Computed properties of SmFe2Sb2 (I4/mmm)

The starting structure is that of SmNi2Si2 (I4/mmm), with Ni replaced by Fe and Si replaced by Sb.

Structure relaxed by PBE in the program VASP.

Computing times, on virtual CPUs of a shared server
Method | k-points | One run
PBE (VASP) | 9×9×9 | 3.2 min on 6 CPUs
One run is the wall time to compute the 5-atom cell from scratch, at fixed geometry with those k-points, plus any analysis of its bands, orbitals and charges, which differs between methods.

A machine-learned potential finds that this structure, once disturbed, distorts and gains at least 6 meV per atom. The density of states is a broadened average over interpolated bands, and can be 20% or more from the value at the Fermi level itself. PBE: Without U the 4f levels lie too near the Fermi level. Bulk SmFe2Sb2 was computed with parallel spins. At its relaxed geometry under PBE, one antiparallel start ends about 115 meV per magnetic atom higher, and no other order was tried.

The crystal is tetragonal (I4/mmm). Its primitive cell in POSCAR format:
SmFe2Sb2
1.0
-4.0135 0 0
0 4.0135 0
2.0068 -2.0068 -6.7433
Fe Sb Sm
2 2 1
Direct
0.25 0.75 0.5
0.75 0.25 0.5
0.3747 0.3747 0.7494
0.6253 0.6253 0.2506
0 0 0

Property | PBE
Formation energy (eV/atom) | −0.267
Spin moment per atom (μB) | 2.22
Volume per atom (Å³) | 21.72
Density of states at E_F (states/eV per atom) | 2.01

It has no band gap in PBE, and the states at the Fermi level are mainly Sm f and Fe d. The machine-learned potential MACE-MPA-0 has no result, as it relaxes the crystal to another structure.